Relaxed structures: Ba2ZrCrO6

One point defect at a time was put into Ba2ZrCrO6: O vacancy; Ba vacancy; Cr interstitial. The perfect cell has 30 atoms. Its lattice was held, and the atoms relaxed.

Ba2ZrCrO6 (I4/mmm), spin-polarized, relaxed in r2SCAN:
{"group": "I4/mmm", "cell": {"a": 5.728, "c": 8.1}, "sites": [["Ba", "4d", 0, 0.5, 0.25], ["Cr", "2a", 0, 0, 0], ["O", "4e", 0, 0, 0.2402], ["O", "8h", 0.2405, 0.2405, 0], ["Zr", "2b", 0, 0, 0.5]]}

Ba2ZrCrO6 (started in I4/mmm), spin-polarized, relaxed in PBEsol:
{"group": "Fm-3m", "cell": {"a": 8.041}, "sites": [["Ba", "8c", 0.25, 0.25, 0.25], ["Cr", "4a", 0, 0, 0], ["O", "24e", 0, 0, 0.2398], ["Zr", "4b", 0, 0, 0.5]]}

A neutral O vacancy in Ba2ZrCrO6 (I4/mmm), 30-atom cell, spin-polarized, relaxed in r2SCAN:
{"group": "Fmm2", "cell": {"a": 8.1, "b": 24.3, "c": 8.1}, "sites": [["Ba", "8b", 0.25, 0.25, 0.0838], ["Ba", "16e", 0.247, 0.0881, 0.5822], ["Cr", "4a", 0, 0, 0.351], ["Cr", "8c", 0, 0.1666, 0.8371], ["O", "4a", 0, 0, 0.5778], ["O", "8c", 0, 0.0784, 0.3147], ["O", "8c", 0, 0.083, 0.8529], ["O", "8c", 0, 0.1632, 0.5911], ["O", "8c", 0, 0.1676, 0.0765], ["O", "8c", 0, 0.2477, 0.8332], ["O", "8d", 0.2442, 0, 0.3408], ["O", "16e", 0.242, 0.166, 0.8343], ["Zr", "4a", 0, 0, 0.8147], ["Zr", "8c", 0, 0.1682, 0.3318]]}

A neutral O vacancy in Ba2ZrCrO6 (I4/mmm), 30-atom cell, spin-polarized, relaxed in PBEsol:
29
Lattice="4.0204 0 4.0204 4.0204 0 -4.0204 0 12.0611 4.0204" pbc="T T T"
O 4.018 0.009 -2.085
O 3.977 4.018 -1.959
O 1.946 0.069 -0.006
O 4.146 2.119 -0.006
O 2.062 4.017 -0.006
Cr 3.913 4.018 -0.006
O 4.146 5.916 -0.006
Zr 4.036 8.067 -0.006
O 4.029 10.121 -0.006
O 3.977 4.018 1.948
Ba 2.024 1.902 1.982
Ba 6.044 1.902 2.027
Ba 2.024 6.134 1.981
Ba 6.044 6.134 2.028
Ba 2.012 10.048 2.004
Ba 6.032 10.048 2.005
O 4.018 0.009 2.074
O 4.018 8.027 2.073
O 3.896 1.99 4.015
Zr 4.156 4.018 4.015
O 3.897 6.046 4.015
Cr 4 8.04 4.015
O 5.967 7.967 4.015
O 2.076 8.057 4.015
O 4.029 9.976 4.015
Zr 4.036 12.03 4.015
O 6.096 12.039 4.015
Cr 8.021 12.057 4.015
O 4.018 8.027 5.956

A neutral Ba vacancy in Ba2ZrCrO6 (I4/mmm), 30-atom cell, spin-polarized, relaxed in r2SCAN:
{"group": "I-4m2", "cell": {"a": 5.728, "c": 24.3}, "sites": [["Ba", "2c", 0, 0.5, 0.25], ["Ba", "4f", 0, 0.5, 0.0843], ["Ba", "4f", 0, 0.5, 0.5875], ["Cr", "2a", 0, 0, 0], ["Cr", "4e", 0, 0, 0.3291], ["O", "4e", 0, 0, 0.0825], ["O", "4e", 0, 0, 0.2595], ["O", "4e", 0, 0, 0.4128], ["O", "8g", 0.238, 0.238, 0], ["O", "16j", 0.2339, 0.2443, 0.3341], ["Zr", "2b", 0, 0, 0.5], ["Zr", "4e", 0, 0, 0.166]]}

A neutral Ba vacancy in Ba2ZrCrO6 (I4/mmm), 30-atom cell, spin-polarized, relaxed in PBEsol:
{"group": "I-4m2", "cell": {"a": 5.686, "c": 24.122}, "sites": [["Ba", "2a", 0, 0, 0], ["Ba", "4e", 0, 0, 0.166], ["Ba", "4e", 0, 0, 0.337], ["Cr", "2d", 0, 0.5, 0.75], ["Cr", "4f", 0, 0.5, 0.0805], ["O", "4f", 0, 0.5, 0.0064], ["O", "4f", 0, 0.5, 0.1636], ["O", "4f", 0, 0.5, 0.6696], ["O", "8h", 0.2375, 0.2625, 0.75], ["O", "16j", 0.2329, 0.2581, 0.0844], ["Zr", "2c", 0, 0.5, 0.25], ["Zr", "4f", 0, 0.5, 0.5805]]}

A neutral Cr interstitial in Ba2ZrCrO6 (I4/mmm), 30-atom cell, spin-polarized, relaxed in r2SCAN:
{"group": "Immm", "cell": {"a": 5.728, "b": 5.728, "c": 24.3}, "sites": [["Ba", "4i", 0, 0, 0.0867], ["Ba", "4i", 0, 0, 0.2473], ["Ba", "4i", 0, 0, 0.3944], ["Cr", "2c", 0, 0, 0.5], ["Cr", "2d", 0, 0.5, 0], ["Cr", "4j", 0, 0.5, 0.3312], ["O", "4j", 0, 0.5, 0.0821], ["O", "4j", 0, 0.5, 0.253], ["O", "4j", 0, 0.5, 0.4141], ["O", "8n", 0.2484, 0.2346, 0.5], ["O", "16o", 0.2456, 0.2599, 0.3312], ["Zr", "2b", 0, 0.5, 0.5], ["Zr", "4j", 0, 0.5, 0.1689]]}

A neutral Cr interstitial in Ba2ZrCrO6 (I4/mmm), 30-atom cell, spin-polarized, relaxed in PBEsol:
{"group": "Immm", "cell": {"a": 5.686, "b": 5.686, "c": 24.122}, "sites": [["Ba", "4i", 0, 0, 0.0868], ["Ba", "4i", 0, 0, 0.2474], ["Ba", "4i", 0, 0, 0.3944], ["Cr", "2c", 0, 0, 0.5], ["Cr", "2d", 0, 0.5, 0], ["Cr", "4j", 0, 0.5, 0.3315], ["O", "4j", 0, 0.5, 0.0817], ["O", "4j", 0, 0.5, 0.2532], ["O", "4j", 0, 0.5, 0.4139], ["O", "8n", 0.25, 0.2659, 0], ["O", "16o", 0.2451, 0.261, 0.3312], ["Zr", "2b", 0, 0.5, 0.5], ["Zr", "4j", 0, 0.5, 0.1689]]}
